Mg2TeO5 (C2/c)

The starting structure is a calculated one from the Alexandria database (agm006012564).

r2SCAN: meta-GGA DFT (our DFT code), gave the structure
PBEsol: plane-wave DFT (our DFT code), relaxed for itself
MACE-MPA-0: machine-learned potential, relaxed for itself

Computing times, on virtual CPUs of a shared AMD EPYC server
Method | k-points | One run
r2SCAN (our DFT code) | 5×5×4 | 70 s on 1 CPU
r2SCAN (VASP) | 5×5×4 | not given
PBEsol (our DFT code) | 5×5×4 | 46 s on 1 CPU
LAK (VASP) | 5×5×4 | not given
MGGAC (VASP) | 5×5×4 | not given
HSE06 (VASP) | 3×3×2 | not given
MACE-MPA-0 | n/a | under 1 s on 1 CPU
One run is the wall time to compute the 16-atom cell from scratch, at fixed geometry with those k-points, plus any analysis of its bands, orbitals and charges, which differs between methods. Semilocal runs correct the energies, forces and stresses of HSE06 (VASP) for a coarse k-mesh, and a single run's time leaves them out.

data_Mg2TeO5
_symmetry_space_group_name_H-M 'C2/c'
_symmetry_Int_Tables_number 15
_cell_length_a 10.361
_cell_length_b 5.153
_cell_length_c 7.182
_cell_angle_alpha 90
_cell_angle_beta 112.34
_cell_angle_gamma 90
loop_
_atom_site_label
_atom_site_fract_x
_atom_site_fract_y
_atom_site_fract_z
O1 0 0.1808 0.75
O2 0.0775 0.3189 0.4562
O3 0.1778 0.1403 0.1425
Mg1 0.1356 0.4837 0.2354
Te1 0 0 0

Mg has 6 O at 1.97 to 2.28 Å; Te has 6 O at 1.88 to 2.02 Å.

Property | r2SCAN | PBEsol | MACE-MPA-0
Formation energy (eV/atom) | −2.115 | −1.983 | −2.096
Bulk modulus (GPa) | n/a | 131 | 127
Shear modulus (GPa) | n/a | 68 | 63

At 0 K, PBEsol finds no imaginary vibration at the zone centre.